Relaxed structures: K3TaSeTe3

A uniaxial stress strained K3TaSeTe3 along [1-100]. Positive strain is tensile. Indices refer to the conventional cell of the ordered crystal (R3m). The atoms and the rest of the lattice relaxed, so that the only stress is the imposed one.

K3TaSeTe3 (R3m), +0.8% uniaxial strain along [1-100], relaxed in HSE06:
{"group": "Cm", "cell": {"a": 8.513, "b": 12.19, "c": 7.098, "beta": 122.8}, "sites": [["K", "2a", 0.4609, 0, 0.3043], ["K", "4b", 0.2615, 0.273, 0.8468], ["Se", "2a", 0.0054, 0, 0.0493], ["Ta", "2a", 0.0041, 0, 0.3812], ["Te", "2a", 0.3528, 0, 0.7279], ["Te", "4b", 0.3269, 0.3231, 0.3805]]}

K3TaSeTe3 (R3m), +0.8% uniaxial strain along [1-100], relaxed in PBEsol:
{"group": "Cm", "cell": {"a": 8.32, "b": 11.869, "c": 6.994, "beta": 123.05}, "sites": [["K", "2a", 0.4641, 0, 0.3097], ["K", "4b", 0.2603, 0.271, 0.8491], ["Se", "2a", 0.0057, 0, 0.042], ["Ta", "2a", 0.004, 0, 0.3792], ["Te", "2a", 0.361, 0, 0.7334], ["Te", "4b", 0.3223, 0.3186, 0.3774]]}

K3TaSeTe3 (R3m), +0.8% uniaxial strain along [1-100], relaxed in r2SCAN:
{"group": "Cm", "cell": {"a": 8.466, "b": 12.105, "c": 7.082, "beta": 122.99}, "sites": [["K", "2a", 0.4616, 0, 0.3064], ["K", "4b", 0.2617, 0.2723, 0.8478], ["Se", "2a", 0.0052, 0, 0.0465], ["Ta", "2a", 0.0039, 0, 0.3802], ["Te", "2a", 0.356, 0, 0.7304], ["Te", "4b", 0.3249, 0.3216, 0.3791]]}

K3TaSeTe3 (R3m), +1.6% uniaxial strain along [1-100], relaxed in HSE06:
{"group": "Cm", "cell": {"a": 8.504, "b": 12.094, "c": 7.096, "beta": 122.02}, "sites": [["K", "2a", 0.4616, 0, 0.3], ["K", "4b", 0.2547, 0.2757, 0.845], ["Se", "2a", 0.01, 0, 0.0519], ["Ta", "2a", 0.0074, 0, 0.3831], ["Te", "2a", 0.3529, 0, 0.7262], ["Te", "4b", 0.3294, 0.3224, 0.383]]}

K3TaSeTe3 (R3m), +1.6% uniaxial strain along [1-100], relaxed in PBEsol:
{"group": "Cm", "cell": {"a": 8.307, "b": 11.764, "c": 6.993, "beta": 122.22}, "sites": [["K", "2a", 0.4647, 0, 0.3054], ["K", "4b", 0.2535, 0.2736, 0.8474], ["Se", "2a", 0.0103, 0, 0.0446], ["Ta", "2a", 0.0074, 0, 0.3811], ["Te", "2a", 0.3608, 0, 0.7316], ["Te", "4b", 0.3248, 0.3177, 0.3799]]}

K3TaSeTe3 (R3m), +1.6% uniaxial strain along [1-100], relaxed in r2SCAN:
{"group": "Cm", "cell": {"a": 8.456, "b": 12.011, "c": 7.08, "beta": 122.2}, "sites": [["K", "2a", 0.4622, 0, 0.3022], ["K", "4b", 0.2549, 0.2749, 0.846], ["Se", "2a", 0.0097, 0, 0.049], ["Ta", "2a", 0.0073, 0, 0.3821], ["Te", "2a", 0.3561, 0, 0.7289], ["Te", "4b", 0.3275, 0.3209, 0.3816]]}

K3TaSeTe3 (R3m), +2.4% uniaxial strain along [1-100], relaxed in HSE06:
{"group": "Cm", "cell": {"a": 8.506, "b": 12.017, "c": 7.089, "beta": 121.33}, "sites": [["K", "2a", 0.4621, 0, 0.2967], ["K", "4b", 0.2495, 0.278, 0.8438], ["Se", "2a", 0.0135, 0, 0.0536], ["Ta", "2a", 0.0099, 0, 0.3845], ["Te", "2a", 0.3523, 0, 0.7247], ["Te", "4b", 0.3316, 0.3217, 0.3851]]}

K3TaSeTe3 (R3m), +2.4% uniaxial strain along [1-100], relaxed in PBEsol:
{"group": "Cm", "cell": {"a": 8.301, "b": 11.675, "c": 6.988, "beta": 121.46}, "sites": [["K", "2a", 0.4654, 0, 0.3018], ["K", "4b", 0.248, 0.2758, 0.8463], ["Se", "2a", 0.0142, 0, 0.0464], ["Ta", "2a", 0.0101, 0, 0.3825], ["Te", "2a", 0.3601, 0, 0.7297], ["Te", "4b", 0.3271, 0.3169, 0.3822]]}

K3TaSeTe3 (R3m), +2.4% uniaxial strain along [1-100], relaxed in r2SCAN:
{"group": "Cm", "cell": {"a": 8.457, "b": 11.934, "c": 7.074, "beta": 121.51}, "sites": [["K", "2a", 0.4627, 0, 0.2987], ["K", "4b", 0.2496, 0.2771, 0.8447], ["Se", "2a", 0.0132, 0, 0.0507], ["Ta", "2a", 0.0099, 0, 0.3836], ["Te", "2a", 0.3555, 0, 0.7274], ["Te", "4b", 0.3297, 0.3203, 0.3838]]}

K3TaSeTe3 (R3m), +2.4% uniaxial strain along [1-100], other dimensions held, relaxed in HSE06:
{"group": "Cm", "cell": {"a": 8.677, "b": 12.305, "c": 7.093, "beta": 123.02}, "sites": [["K", "2a", 0.4584, 0, 0.3042], ["K", "4b", 0.2649, 0.2727, 0.8459], ["Se", "2a", 0.0038, 0, 0.0494], ["Ta", "2a", 0.0029, 0, 0.3817], ["Te", "2a", 0.3475, 0, 0.7273], ["Te", "4b", 0.3288, 0.3247, 0.3814]]}

K3TaSeTe3 (R3m), +2.4% uniaxial strain along [1-100], other dimensions held, relaxed in PBEsol:
{"group": "Cm", "cell": {"a": 8.484, "b": 11.994, "c": 6.987, "beta": 123.3}, "sites": [["K", "2a", 0.4616, 0, 0.3091], ["K", "4b", 0.2634, 0.2713, 0.8478], ["Se", "2a", 0.0041, 0, 0.0424], ["Ta", "2a", 0.003, 0, 0.3801], ["Te", "2a", 0.356, 0, 0.7329], ["Te", "4b", 0.3243, 0.3206, 0.3786]]}

K3TaSeTe3 (R3m), +2.4% uniaxial strain along [1-100], other dimensions held, relaxed in r2SCAN:
{"group": "Cm", "cell": {"a": 8.625, "b": 12.212, "c": 7.079, "beta": 123.17}, "sites": [["K", "2a", 0.4593, 0, 0.306], ["K", "4b", 0.2643, 0.2725, 0.8466], ["Se", "2a", 0.004, 0, 0.047], ["Ta", "2a", 0.003, 0, 0.3809], ["Te", "2a", 0.3509, 0, 0.7297], ["Te", "4b", 0.327, 0.3231, 0.3802]]}
